Computed properties of Ba3ScFe2O9 (P-3m1)

The starting structure is a calculated one from the Alexandria database (agm004673524).

Method
r2SCAN: meta-GGA DFT (VASP), gave the structure
PBEsol: plane-wave DFT (Quantum ESPRESSO), relaxed for itself
CHGNet 0.3.0: machine-learned potential, relaxed for itself

Computing times, on virtual CPUs of a shared Intel Xeon server
Method | k-points | One run
r2SCAN (VASP) | 6×6×4 | not given
r2SCAN (GPAW) | 6×6×4 | 12 min on 8 CPUs
PBEsol (Quantum ESPRESSO) | 6×6×4 | not given
HSE06 (VASP) | 4×4×3 | not given
CHGNet 0.3.0 | n/a | under 1 s on 1 CPU
PBEsol+DMFT (w2dynamics) | 8×8×6 | not given
One run is the wall time to compute the 15-atom cell from scratch, at fixed geometry with those k-points, plus any analysis of its bands, orbitals and charges, which differs between methods. DMFT's k-points and times are for primitive cells, which can have fewer atoms, and one run covers its bands and all the iterations of its loop.

r2SCAN tends to overstate a metal's moments. The density of states is a broadened average over interpolated bands, and can be 20% or more from the value at the Fermi level itself. Bulk Ba3ScFe2O9 was computed with parallel spins. At its relaxed geometry under PBEsol, one antiparallel start ends about 110 meV per magnetic atom higher, and no other order was tried. That test may not hold for r2SCAN, which finds much larger moments.

Structure
data_Ba3ScFe2O9
_symmetry_space_group_name_H-M 'P-3m1'
_symmetry_Int_Tables_number 164
_cell_length_a 5.641
_cell_length_b 5.641
_cell_length_c 6.912
_cell_angle_alpha 90
_cell_angle_beta 90
_cell_angle_gamma 120
loop_
_atom_site_label
_atom_site_fract_x
_atom_site_fract_y
_atom_site_fract_z
O1 0 0.5 0
O2 0.3498 0.1749 0.3217
Sc1 0 0 0.5
Fe1 0.6667 0.3333 0.1681
Ba1 0 0 0
Ba2 0.3333 0.6667 0.3263

Properties
Property | r2SCAN | PBEsol | CHGNet 0.3.0
Formation energy (eV/atom) | −2.561 | −2.384 | n/a
Spin moment per atom (μB) | 0.47 | 0.44 | n/a
Volume per atom (Å³) | 12.70 | 12.39 | 13.57
Bulk modulus (GPa) | n/a | n/a | 102
Density of states within 0.4 eV of E_F (states/eV per atom) | 0.21 | 0.27 | n/a

It has no band gap in r2SCAN, and the states at the Fermi level are mainly O p and Fe d. Dynamical mean-field theory (PBEsol+DMFT in w2dynamics; U = 7.2 eV and J = 0.82 eV on Fe d; a static U of 8 eV on O p) describes the paramagnet at 600 K. Such results depend on U and J, and some true Mott insulators stay metals. The paramagnet is a bad metal with frozen moments, and no quasiparticles at the Fermi level. It has unscreened d moments of up to 3.4 μB.

Stability
At 0 K, CHGNet 0.3.0 finds it unstable, with imaginary vibration at the zone centre (down to 115i cm⁻¹).